Relaxed structures: Sn3ZnTe4

In Sn3ZnTe4, every Te atom was replaced by S or Se. Each began in the structure of Sn3ZnTe4, and the atoms and the lattice relaxed within its symmetry.

Sn3ZnTe4 (R-3m), unstable to distortion according to a learned potential, relaxed in PBEsol:
{"group": "R-3m", "cell": {"a": 4.337, "c": 42.416}, "sites": [["Sn", "3b", 0, 0, 0.5], ["Sn", "6c", 0, 0, 0.2542], ["Te", "6c", 0, 0, 0.1228], ["Te", "6c", 0, 0, 0.3683], ["Zn", "3a", 0, 0, 0]]}

Sn3ZnTe4 (R-3m), unstable to distortion according to a learned potential, relaxed in HSE06:
{"group": "R-3m", "cell": {"a": 4.391, "c": 42.878}, "sites": [["Sn", "3b", 0, 0, 0.5], ["Sn", "6c", 0, 0, 0.2537], ["Te", "6c", 0, 0, 0.123], ["Te", "6c", 0, 0, 0.3687], ["Zn", "3a", 0, 0, 0]]}

Sn3ZnS4 (R-3m), unstable to distortion according to a learned potential, relaxed in PBEsol:
{"group": "R-3m", "cell": {"a": 3.927, "c": 38.824}, "sites": [["S", "6c", 0, 0, 0.1222], ["S", "6c", 0, 0, 0.3666], ["Sn", "3b", 0, 0, 0.5], ["Sn", "6c", 0, 0, 0.2552], ["Zn", "3a", 0, 0, 0]]}

Sn3ZnS4 (R-3m), unstable to distortion according to a learned potential, relaxed in HSE06:
{"group": "R-3m", "cell": {"a": 3.98, "c": 39.182}, "sites": [["S", "6c", 0, 0, 0.1224], ["S", "6c", 0, 0, 0.3671], ["Sn", "3b", 0, 0, 0.5], ["Sn", "6c", 0, 0, 0.2549], ["Zn", "3a", 0, 0, 0]]}

Sn3ZnSe4 (R-3m), unstable to distortion according to a learned potential, relaxed in PBEsol:
{"group": "R-3m", "cell": {"a": 4.092, "c": 40.113}, "sites": [["Se", "6c", 0, 0, 0.1225], ["Se", "6c", 0, 0, 0.3671], ["Sn", "3b", 0, 0, 0.5], ["Sn", "6c", 0, 0, 0.2548], ["Zn", "3a", 0, 0, 0]]}

Sn3ZnSe4 (R-3m), unstable to distortion according to a learned potential, relaxed in HSE06:
{"group": "R-3m", "cell": {"a": 4.141, "c": 40.526}, "sites": [["Se", "6c", 0, 0, 0.1227], ["Se", "6c", 0, 0, 0.3676], ["Sn", "3b", 0, 0, 0.5], ["Sn", "6c", 0, 0, 0.2544], ["Zn", "3a", 0, 0, 0]]}
